Relaxed structures: BaInGe

In BaInGe, every Ba atom was replaced by Ca or La. Each began in the structure of BaInGe, and the atoms and the lattice relaxed within its symmetry.

BaInGe (P3m1), relaxed in BEEF-vdW (VASP):
{"group": "P3m1", "cell": {"a": 4.679, "c": 5.234}, "sites": [["Ba", "1b", "1/3", "2/3", 0.9916], ["Ge", "1a", 0, 0, 0.5823], ["In", "1c", "2/3", "1/3", 0.4463]]}

CaInGe (P3m1), relaxed in PBEsol (our DFT code):
{"group": "P3m1", "cell": {"a": 4.409, "c": 4.459}, "sites": [["Ca", "1b", "1/3", "2/3", 0.9867], ["Ge", "1a", 0, 0, 0.6097], ["In", "1c", "2/3", "1/3", 0.4238]]}

CaInGe (P3m1), relaxed in BEEF-vdW (VASP):
{"group": "P3m1", "cell": {"a": 4.507, "c": 4.649}, "sites": [["Ca", "1b", "1/3", "2/3", 0.9826], ["Ge", "1a", 0, 0, 0.6169], ["In", "1c", "2/3", "1/3", 0.4207]]}

LaInGe (P3m1), relaxed in PBEsol (our DFT code):
{"group": "P3m1", "cell": {"a": 4.428, "c": 4.59}, "sites": [["Ge", "1a", 0, 0, 0.613], ["In", "1c", "2/3", "1/3", 0.4196], ["La", "1b", "1/3", "2/3", 0.9876]]}

LaInGe (P3m1), relaxed in BEEF-vdW (VASP):
{"group": "P3m1", "cell": {"a": 4.5, "c": 4.805}, "sites": [["Ge", "1a", 0, 0, 0.6273], ["In", "1c", "2/3", "1/3", 0.4123], ["La", "1b", "1/3", "2/3", 0.9806]]}

CaInGe (P3m1), held on the lattice of BaInGe, relaxed in r2SCAN (our DFT code):
{"group": "P3m1", "cell": {"a": 4.587, "c": 5.23}, "sites": [["Ca", "1b", "1/3", "2/3", 0.9673], ["Ge", "1a", 0, 0, 0.6108], ["In", "1c", "2/3", "1/3", 0.4421]]}

CaInGe (P3m1), held on the lattice of BaInGe, relaxed in PBEsol (our DFT code):
{"group": "P3m1", "cell": {"a": 4.559, "c": 5.087}, "sites": [["Ca", "1b", "1/3", "2/3", 0.9734], ["Ge", "1a", 0, 0, 0.6093], ["In", "1c", "2/3", "1/3", 0.4375]]}

CaInGe (P3m1), held on the lattice of BaInGe, relaxed in BEEF-vdW (VASP):
{"group": "P3m1", "cell": {"a": 4.68, "c": 5.234}, "sites": [["Ca", "1b", "1/3", "2/3", 0.9649], ["Ge", "1a", 0, 0, 0.6209], ["In", "1c", "2/3", "1/3", 0.4343]]}
